Relaxed structures: PtNi3O6

In PtNi3O6, every O atom was replaced by S or Se. Each began in the structure of PtNi3O6, and the atoms and the lattice relaxed within its symmetry.

PtNi3O6 (R3), spin-polarized, relaxed in BLYP+U (VASP):
{"group": "R3", "cell": {"a": 5.163, "c": 13.901}, "sites": [["Ni", "3a", 0, 0, 0.2009], ["Ni", "3a", 0, 0, 0.4919], ["Ni", "3a", 0, 0, 0.9999], ["O", "9b", 0.0052, 0.6996, 0.5988], ["O", "9b", 0.027, 0.3522, 0.763], ["Pt", "3a", 0, 0, 0.691]]}

PtNi3O6 (R3), spin-polarized, relaxed in TM (VASP):
{"group": "R3", "cell": {"a": 5.011, "c": 13.466}, "sites": [["Ni", "3a", 0, 0, 0.0037], ["Ni", "3a", 0, 0, 0.2019], ["Ni", "3a", 0, 0, 0.4924], ["O", "9b", 0.007, 0.3005, 0.0954], ["O", "9b", 0.0105, 0.6489, 0.2644], ["Pt", "3a", 0, 0, 0.6919]]}

PtNi3S6 (R3), relaxed in HSE06 (our DFT code):
{"group": "R3", "cell": {"a": 5.854, "c": 15.481}, "sites": [["Ni", "3a", 0, 0, 0.4979], ["Ni", "3a", 0, 0, 0.8066], ["Ni", "3a", 0, 0, 0.9972], ["Pt", "3a", 0, 0, 0.3058], ["S", "9b", 0.027, 0.674, 0.0724], ["S", "9b", 0.0409, 0.3623, 0.5687]]}

PtNi3Se6 (R3), relaxed in BLYP+U (VASP):
{"group": "R3", "cell": {"a": 6.362, "c": 16.672}, "sites": [["Ni", "3a", 0, 0, 0.0024], ["Ni", "3a", 0, 0, 0.1938], ["Ni", "3a", 0, 0, 0.5023], ["Pt", "3a", 0, 0, 0.694], ["Se", "9b", 0.0074, 0.6904, 0.5937], ["Se", "9b", 0.0128, 0.3052, 0.0985]]}

PtNi3Se6 (R3), relaxed in TM (VASP):
{"group": "R3", "cell": {"a": 6.182, "c": 16.074}, "sites": [["Ni", "3a", 0, 0, 0.0004], ["Ni", "3a", 0, 0, 0.1952], ["Ni", "3a", 0, 0, 0.5019], ["Pt", "3a", 0, 0, 0.6954], ["Se", "9b", 0.0069, 0.6905, 0.594], ["Se", "9b", 0.0146, 0.3062, 0.0981]]}

PtNi3Se6 (R3), relaxed in HSE06 (our DFT code):
{"group": "R3", "cell": {"a": 6.191, "c": 16.167}, "sites": [["Ni", "3a", 0, 0, 0.4983], ["Ni", "3a", 0, 0, 0.8055], ["Ni", "3a", 0, 0, 0.9987], ["Pt", "3a", 0, 0, 0.3051], ["Se", "9b", 0.0267, 0.6735, 0.0726], ["Se", "9b", 0.042, 0.363, 0.5685]]}
